Crystal record: Li2ThGeS4 (P2/m)

This crystal was built from Li2ThSnSe4 (P2/m) by replacing Sn by Ge, then replacing Se by S.

Structure relaxed by HSE06 in our DFT code. Relaxed separately: r2SCAN (our DFT code) and the machine-learned potential PET-MAD-S 1.6.

Computing times, on virtual CPUs of a shared AMD EPYC server
Method | k-points | One run
HSE06 (our DFT code) | 4×6×4 | 60 s on 2 CPUs
r2SCAN (our DFT code) | 4×6×4 | 34 s on 1 CPU
revTPSS (VASP) | 4×6×4 | not given
TASK (VASP) | 4×6×4 | not given
DD-r2SCANH (our DFT code) | 2×3×2 | 45 s on 1 CPU
PET-MAD-S 1.6 | n/a | under 1 s on 1 CPU
One run is the wall time to compute the 8-atom cell from scratch, at fixed geometry with those k-points, plus any analysis of its bands, orbitals and charges, which differs between methods. One run of DD-r2SCANH (our DFT code) leaves out the run for its permittivity.

A machine-learned potential finds that this structure, once disturbed, distorts and gains at least 9 meV per atom. Spin-orbit coupling is left out of the properties listed below, though the crystal holds Th. The formation energy's elemental references include the S8 molecule.

The crystal is monoclinic (P2/m). Its primitive cell in extended XYZ format, in Å:
8
Lattice="6.4714 0 0.09 0 4.002 0 -2.3634 0 6.3914" pbc="T T T"
Li 0 0 0
Li -1.182 2.001 3.196
S -0.169 0 4.806
S 4.277 0 1.676
S 1.03 2.001 1.653
S 3.078 2.001 4.829
Ge 2.054 0 3.241
Th 3.236 2.001 0.045

Li has 6 S at 2.70 to 2.79 Å; Th has 6 S at 2.73 to 2.78 Å; Ge has 6 S at 2.72 to 2.75 Å.

Property | HSE06 | r2SCAN | PET-MAD-S 1.6
Band gap (eV) | 1.76 | 1.49 | n/a
Formation energy (eV/atom) | −1.373 | −1.439 | −1.483
Volume per atom (Å³) | 20.80 | 20.98 | 20.68
Bulk modulus (GPa) | n/a | n/a | 45
Harmonic-mean electron mass (m_e) | n/a | 0.822 | n/a
Harmonic-mean hole mass (m_e) | n/a | 0.40 | n/a

In HSE06 the gap is indirect. PBEsol in our DFT code disagrees on the band gap, giving 1.01 eV.

At 0 K, HSE06 finds it unstable, with imaginary vibration at the zone centre (down to 113i cm⁻¹).